Relaxed structures: SrWO4

Biaxial strain was applied to SrWO4 in the (001) plane. Positive strain is tensile. Indices refer to the conventional cell of the ordered crystal (I41/a). The atoms and the rest of the lattice relaxed, so that the only stress is the imposed one.

SrWO4 (I41/a), relaxed in SCAN (VASP):
{"group": "I4_1/a", "origin": 2, "cell": {"a": 5.425, "c": 11.917}, "sites": [["O", "16f", 0.1424, 0.0148, 0.208], ["Sr", "4b", 0, 0.25, 0.625], ["W", "4a", 0, 0.25, 0.125]]}

SrWO4 (I41/a), -1.5% biaxial strain in the (001) plane, relaxed in r2SCAN (VASP):
{"group": "I4_1/a", "origin": 2, "cell": {"a": 5.364, "c": 12.095}, "sites": [["O", "16f", 0.1435, 0.012, 0.2074], ["Sr", "4b", 0, 0.25, 0.625], ["W", "4a", 0, 0.25, 0.125]]}

SrWO4 (I41/a), -1.5% biaxial strain in the (001) plane, relaxed in PBEsol (VASP):
{"group": "I4_1/a", "origin": 2, "cell": {"a": 5.337, "c": 12.0}, "sites": [["O", "16f", 0.1459, 0.0116, 0.2083], ["Sr", "4b", 0, 0.25, 0.625], ["W", "4a", 0, 0.25, 0.125]]}

SrWO4 (I41/a), -3% biaxial strain in the (001) plane, relaxed in r2SCAN (VASP):
{"group": "I4_1/a", "origin": 2, "cell": {"a": 5.283, "c": 12.263}, "sites": [["O", "16f", 0.1438, 0.009, 0.2069], ["Sr", "4b", 0, 0.25, 0.625], ["W", "4a", 0, 0.25, 0.125]]}

SrWO4 (I41/a), -3% biaxial strain in the (001) plane, relaxed in PBEsol (VASP):
{"group": "I4_1/a", "origin": 2, "cell": {"a": 5.256, "c": 12.173}, "sites": [["O", "16f", 0.1462, 0.0086, 0.2077], ["Sr", "4b", 0, 0.25, 0.625], ["W", "4a", 0, 0.25, 0.125]]}

SrWO4 (I41/a), -4.5% biaxial strain in the (001) plane, relaxed in r2SCAN (VASP):
{"group": "I4_1/a", "origin": 2, "cell": {"a": 5.201, "c": 12.447}, "sites": [["O", "16f", 0.1432, 0.0058, 0.2065], ["Sr", "4b", 0, 0.25, 0.625], ["W", "4a", 0, 0.25, 0.125]]}

SrWO4 (I41/a), -4.5% biaxial strain in the (001) plane, relaxed in PBEsol (VASP):
{"group": "I4_1/a", "origin": 2, "cell": {"a": 5.175, "c": 12.363}, "sites": [["O", "16f", 0.1455, 0.0053, 0.2072], ["Sr", "4b", 0, 0.25, 0.625], ["W", "4a", 0, 0.25, 0.125]]}

SrWO4 (I41/a), -4.5% biaxial strain in the (001) plane, relaxed in SCAN (VASP):
{"group": "I4_1/a", "origin": 2, "cell": {"a": 5.181, "c": 12.418}, "sites": [["O", "16f", 0.143, 0.0057, 0.2065], ["Sr", "4b", 0, 0.25, 0.625], ["W", "4a", 0, 0.25, 0.125]]}

SrWO4 (I41/a), -4.5% biaxial strain in the (001) plane, other dimensions held, relaxed in r2SCAN (VASP):
{"group": "I4_1/a", "origin": 2, "cell": {"a": 5.201, "c": 11.939}, "sites": [["O", "16f", 0.1506, 0.0098, 0.2094], ["Sr", "4b", 0, 0.25, 0.625], ["W", "4a", 0, 0.25, 0.125]]}

SrWO4 (I41/a), -4.5% biaxial strain in the (001) plane, other dimensions held, relaxed in PBEsol (VASP):
{"group": "I4_1/a", "origin": 2, "cell": {"a": 5.175, "c": 11.842}, "sites": [["O", "16f", 0.1537, 0.0099, 0.2104], ["Sr", "4b", 0, 0.25, 0.625], ["W", "4a", 0, 0.25, 0.125]]}
